Relaxed structures: In3Al2N3P2

Films of In3Al2N3P2 with (010) faces were cut to different thicknesses. Each has the bulk's composition, and bare surfaces. Indices refer to the conventional cell of the ordered crystal (Cm). The in-plane lattice was held at the bulk's, and all atoms relaxed.

In3Al2N3P2 (Cm), relaxed in r2SCAN+rVV10:
{"group": "Cm", "cell": {"a": 18.531, "b": 3.6, "c": 5.12, "beta": 103.95}, "sites": [["Al", "2a", 0.0804, 0.5, 0.5394], ["Al", "2a", 0.4038, 0, 0.4602], ["In", "2a", 0.0151, 0, 0.969], ["In", "2a", 0.2027, 0, 0.2626], ["In", "2a", 0.3031, 0.5, 0.7839], ["N", "2a", 0.0938, 0, 0.3756], ["N", "2a", 0.311, 0, 0.5506], ["N", "2a", 0.4995, 0, 0.708], ["P", "2a", 0.1835, 0.5, 0.9179], ["P", "2a", 0.4072, 0.5, 0.1829]]}

The (010) surface of In3Al2N3P2 (Cm), 3.6 Å film, relaxed in r2SCAN:
20
Lattice="18.0275 -0.0053 0 -0.1799 5.134 0 0 0 14.7975" pbc="T T F"
P 10.504 3.818 5.086
P 14.872 3.542 5.648
In 12.535 2.738 6.015
In 8.688 2.764 6.39
Al 10.724 0.324 6.743
N 6.903 3.717 6.812
In 14.334 0.307 7.1
N 12.354 0.984 7.131
N 9.083 0.898 7.248
Al 16.418 2.693 7.201
N -0.021 3.467 7.549
Al 7.494 0.129 7.597
In 5.23 2.876 7.698
N 3.251 3.554 7.667
N 16.007 1.147 7.986
Al 1.62 2.894 8.055
In 17.792 0.194 8.407
In 3.611 0.174 8.782
P 5.948 0.978 9.149
P 1.58 1.254 9.711

The (010) surface of In3Al2N3P2 (Cm), 3.6 Å film, relaxed in PBEsol:
20
Lattice="18.0002 -0.0011 0 -0.1784 5.1245 0 0 0 14.7975" pbc="T T F"
P 10.494 3.805 5.096
P 14.841 3.535 5.632
In 12.513 2.74 6.06
In 8.682 2.769 6.416
Al 10.713 0.323 6.754
N 6.885 3.711 6.798
In 14.319 0.302 7.092
N 12.345 0.984 7.166
Al 16.38 2.698 7.203
N 9.07 0.904 7.266
N -0.02 3.467 7.532
Al 7.469 0.137 7.595
N 3.256 3.547 7.632
In 5.23 2.865 7.705
N 15.975 1.148 8
Al 1.623 2.886 8.043
In 17.772 0.206 8.382
In 3.602 0.178 8.737
P 5.93 0.973 9.165
P 1.583 1.244 9.702

The (010) surface of In3Al2N3P2 (Cm), 5.4 Å film, relaxed in r2SCAN:
30
Lattice="18.0275 -0.0053 0 -0.1799 5.134 0 0 0 16.5949" pbc="T T F"
P 14.593 3.779 6.064
P 10.619 4.008 6.137
N 3.252 3.741 6.433
In 5.198 3.045 6.595
N -0.094 3.523 6.646
In 8.733 2.531 6.741
In 12.533 2.536 6.678
Al 1.628 3.007 6.663
N 7.107 3.86 6.717
Al 16.409 2.594 6.875
In 14.402 -0.003 8.297
Al 10.756 0.069 8.297
N 9.026 0.945 8.297
P 5.596 1.142 8.297
N 12.412 1.064 8.297
P 1.708 1.339 8.297
N 16.184 1.36 8.297
In 3.383 4.92 8.297
Al 7.322 4.875 8.297
In 17.64 4.961 8.297
Al 16.409 2.594 9.72
In 8.733 2.531 9.853
In 12.533 2.536 9.917
Al 1.628 3.007 9.932
N -0.094 3.523 9.949
N 7.107 3.86 9.878
In 5.198 3.045 10
N 3.252 3.741 10.162
P 14.593 3.779 10.531
P 10.619 4.008 10.457

The (010) surface of In3Al2N3P2 (Cm), 5.4 Å film, relaxed in PBEsol:
30
Lattice="18.0002 -0.0011 0 -0.1784 5.1245 0 0 0 16.5949" pbc="T T F"
P 14.563 3.786 6.055
P 10.605 4.005 6.13
N 3.257 3.751 6.421
In 5.191 3.041 6.612
N -0.102 3.527 6.636
In 12.516 2.538 6.695
Al 1.628 3.013 6.671
N 7.102 3.854 6.701
In 8.727 2.527 6.754
Al 16.373 2.591 6.879
Al 10.746 0.053 8.297
N 9.019 0.941 8.297
P 5.593 1.137 8.297
N 12.403 1.055 8.297
P 1.699 1.333 8.297
N 16.149 1.342 8.297
In 3.379 4.908 8.297
Al 7.321 4.856 8.297
In 17.603 4.95 8.297
In 14.2 5.104 8.297
Al 16.373 2.591 9.716
In 8.727 2.527 9.841
In 12.516 2.538 9.9
Al 1.628 3.013 9.924
N 7.102 3.854 9.894
In 5.191 3.041 9.983
N -0.102 3.527 9.959
N 3.257 3.751 10.174
P 14.563 3.786 10.54
P 10.605 4.005 10.465

The (010) surface of In3Al2N3P2 (Cm), 7.2 Å film, relaxed in r2SCAN:
40
Lattice="18.0275 -0.0053 0 -0.1799 5.134 0 0 0 18.3922" pbc="T T F"
P 10.534 4.024 5.742
P 14.723 3.741 5.86
In 12.526 2.708 6.425
In 8.733 2.601 6.675
In 5.161 3.004 6.831
N 3.235 3.744 6.761
N -0.058 3.546 6.896
N 7.056 3.825 6.85
Al 16.425 2.639 7.019
Al 1.637 2.976 7.008
Al 10.729 0.183 7.802
In 14.407 0.14 7.891
N 12.394 1.122 7.889
N 9.002 0.987 8.097
Al 7.33 4.913 8.303
N 16.221 1.372 8.353
P 5.586 1.145 8.458
In 17.641 4.963 8.454
In 3.384 4.866 8.606
P 1.718 1.354 8.663
P 10.641 3.919 9.729
In 12.488 2.296 9.786
In 8.717 2.399 9.938
P 14.51 3.709 9.934
N 7.118 3.941 10.039
Al 16.434 2.343 10.09
N -0.102 3.557 10.296
In 5.304 2.709 10.502
N 3.29 3.692 10.504
Al 1.625 2.753 10.59
Al 7.501 0.075 11.373
Al 10.74 0.407 11.384
N 9.046 0.977 11.497
N 16.16 1.256 11.542
In 14.265 0.434 11.561
N 12.338 1.174 11.631
In 17.837 0.031 11.717
In 3.603 0.144 11.967
P 5.799 1.177 12.532
P 1.61 1.46 12.65

The (010) surface of In3Al2N3P2 (Cm), 7.2 Å film, relaxed in PBEsol:
40
Lattice="18.0002 -0.0011 0 -0.1784 5.1245 0 0 0 18.3922" pbc="T T F"
P 10.517 4.018 5.729
P 14.698 3.752 5.847
In 12.51 2.724 6.447
In 8.726 2.607 6.691
N 3.239 3.749 6.764
N 7.043 3.825 6.832
In 5.155 2.992 6.864
N -0.063 3.548 6.892
Al 16.385 2.644 7.033
Al 1.636 2.975 7.027
Al 10.716 0.182 7.789
In 14.384 0.137 7.883
N 12.385 1.12 7.882
N 8.99 0.987 8.094
Al 7.327 4.894 8.305
N 16.191 1.357 8.358
P 5.583 1.137 8.481
In 17.61 4.951 8.462
In 3.382 4.852 8.617
P 1.712 1.346 8.678
P 10.623 3.908 9.715
In 12.471 2.289 9.775
In 8.7 2.389 9.93
P 14.494 3.699 9.912
N 7.102 3.92 10.034
Al 16.416 2.332 10.087
N -0.099 3.549 10.298
In 5.295 2.7 10.509
N 3.295 3.683 10.51
Al 1.627 2.745 10.603
Al 7.474 0.082 11.36
Al 10.726 0.412 11.365
In 14.244 0.429 11.528
N 9.026 0.985 11.5
N 12.328 1.186 11.629
N 16.132 1.262 11.561
In 17.816 0.044 11.701
In 3.599 0.162 11.946
P 5.787 1.19 12.546
P 1.606 1.456 12.663

The (010) surface of In3Al2N3P2 (Cm), 7.2 Å film, relaxed in r2SCAN+rVV10:
40
Lattice="17.9987 -0.0088 0 -0.1806 5.1181 0 0 0 18.3922" pbc="T T F"
P 10.516 4.014 5.747
P 14.696 3.732 5.861
In 12.505 2.699 6.435
In 8.721 2.588 6.681
In 5.153 2.994 6.829
N 3.23 3.737 6.753
N -0.06 3.536 6.89
N 7.047 3.814 6.85
Al 16.395 2.625 7.015
Al 1.634 2.966 6.999
Al 10.712 0.179 7.809
In 14.382 0.135 7.896
N 12.375 1.115 7.895
N 8.989 0.983 8.106
Al 7.319 4.895 8.307
N 16.194 1.363 8.354
P 5.577 1.14 8.457
In 17.61 4.941 8.454
In 3.378 4.846 8.603
P 1.716 1.349 8.658
P 10.625 3.904 9.734
In 12.468 2.283 9.789
In 8.701 2.387 9.938
P 14.487 3.695 9.935
N 7.104 3.926 10.038
Al 16.408 2.331 10.085
N -0.101 3.546 10.286
In 5.293 2.699 10.496
N 3.286 3.678 10.497
Al 1.622 2.742 10.584
Al 7.486 0.07 11.378
Al 10.723 0.403 11.393
N 9.03 0.973 11.503
N 16.137 1.251 11.542
In 14.243 0.43 11.563
N 12.32 1.173 11.64
In 17.811 0.025 11.711
In 3.596 0.145 11.957
P 5.787 1.178 12.531
P 1.607 1.46 12.645
